Computed properties of CaSiSeO6 (P312)

CaSiSeO6 was built from CaGeSeO6 (P312) by replacing Ge by Si.

Structure relaxed by r2SCAN in our DFT code. Also run on that structure: G0W0@PBE (VASP). Relaxed separately: PBEsol (our DFT code) and the hybrid HISS+SOC (our DFT code).

Computing times, on virtual CPUs of a shared AMD EPYC server
Method | k-points | One run
r2SCAN (our DFT code) | 7×7×5 | 36 s on 1 CPU
PBEsol (our DFT code) | 7×7×5 | 21 s on 1 CPU
r2SCAN+rVV10 (our DFT code) | 7×7×5 | 17 s on 1 CPU
HSE06 (our DFT code) | 4×4×3 | 44 s on 1 CPU
HISS+SOC (our DFT code) | 4×4×3 | 2.4 min on 2 CPUs
G0W0@PBE (VASP) | 4×4×4 | not given
evGW0@PBEsol (VASP) | 4×4×3 | not given
RPA@r2SCAN (VASP) | n/a | not given
G0W0+BSE (VASP) | 7×7×6 | not given
One run is the wall time to compute the 9-atom cell from scratch, at fixed geometry with those k-points, plus any analysis of its bands, orbitals and charges, which differs between methods. Semilocal runs correct the energies, forces and stresses of HSE06 (our DFT code) and HISS+SOC (our DFT code) for a coarse k-mesh, and a single run's time leaves them out. The time of a method with +BSE in its name includes its semilocal bands and screening, but not the run whose gap it borrows. The RPA's time for a cell covers about twenty starts of its program, on the primitive cell and several k-meshes, which count as one run.

The G0W0@PBE gap is rough, as its basis and k-mesh aren't fully converged. HISS is a doubly range-separated hybrid on PBE, with exact exchange only at middle range.

Property | r2SCAN | G0W0@PBE | PBEsol | HISS+SOC
Band gap (eV) | 3.81 | 5.75 | 3.04 | 6.78
Formation energy (eV/atom) | −2.094 | n/a | −2.047 | n/a
Volume per atom (Å³) | 10.99 | n/a | 11.00 | 10.77
Mean static permittivity | 9.2 | n/a | 9.9 | n/a
Bulk modulus (GPa) | n/a | n/a | 133 | 150
Harmonic-mean electron mass (m_e) | 0.672 | n/a | 0.640 | 0.680

In r2SCAN the gap is indirect; the valence edge is mainly O p; the conduction edge is mainly O p and Se s. The self-consistent evGW0@PBEsol in the program VASP gives a band gap of 6.17 eV. SOGGA11 in the program VASP disagrees on the harmonic-mean electron mass, giving 0.955 m_e. Excitons were added by the Bethe-Salpeter equation (G0W0+BSE, in VASP), on r2SCAN bands moved rigidly to the gap of G0W0@PBE. In tests, such excitons' binding energies lay 10 to 90% above those of published calculations. The ions are held still. In a polar crystal their screening weakens the real binding, at times severalfold if it is well under 1 eV. The equation's k-mesh and limited bands can put its refractive index 5% off, or 10% near the absorption edge. Too narrow a borrowed gap puts the excitons too low by as much, and an index too high. In G0W0+BSE, the lowest direct exciton's binding energy is 1.76 eV, the lowest bright exciton's energy is 4.99 eV and the mean refractive index at 589 nm is 1.82. The binding energy counts from the smallest direct gap, and that exciton is dark or weak. The cohesive energies that follow leave out zero-point motion and spin-orbit coupling. Auxiliary-field quantum Monte Carlo (AFQMC, in our DFT code with VASP) gives a cohesive energy of 5.00 ± 0.08 eV/atom at the r2SCAN geometry, while PBEsol gives 5.41, r2SCAN gives 5.00, Hartree-Fock gives 2.75 and the RPA on Hartree-Fock's orbitals gives 4.53.

At 0 K, r2SCAN finds no imaginary vibration at the zone centre. The RPA's numerical error is about 5 meV per atom in a crystal with a clear gap and 15 in one without, or at times three times that, so it doesn't resolve smaller differences. In RPA@r2SCAN (VASP), at the r2SCAN geometry, this crystal's formation energy from the elements is −2.159 eV/atom.

The crystal is trigonal (P312). Its primitive cell in extended XYZ format, in Å:
9
Lattice="4.7336 0 0 -2.3668 4.0994 0 0 0 5.0959" pbc="T T T"
O -0.574 4.09 3.552
O -0.888 1.557 3.552
O 1.462 2.552 3.552
O -1.462 2.552 1.544
O 0.574 4.09 1.544
O 0.888 1.557 1.544
Ca 0 0 0
Si 0 2.733 2.548
Se 2.367 1.366 2.548

Ca has 6 O at 2.37 Å; Si has 6 O at 1.78 Å; Se has 6 O at 1.80 Å.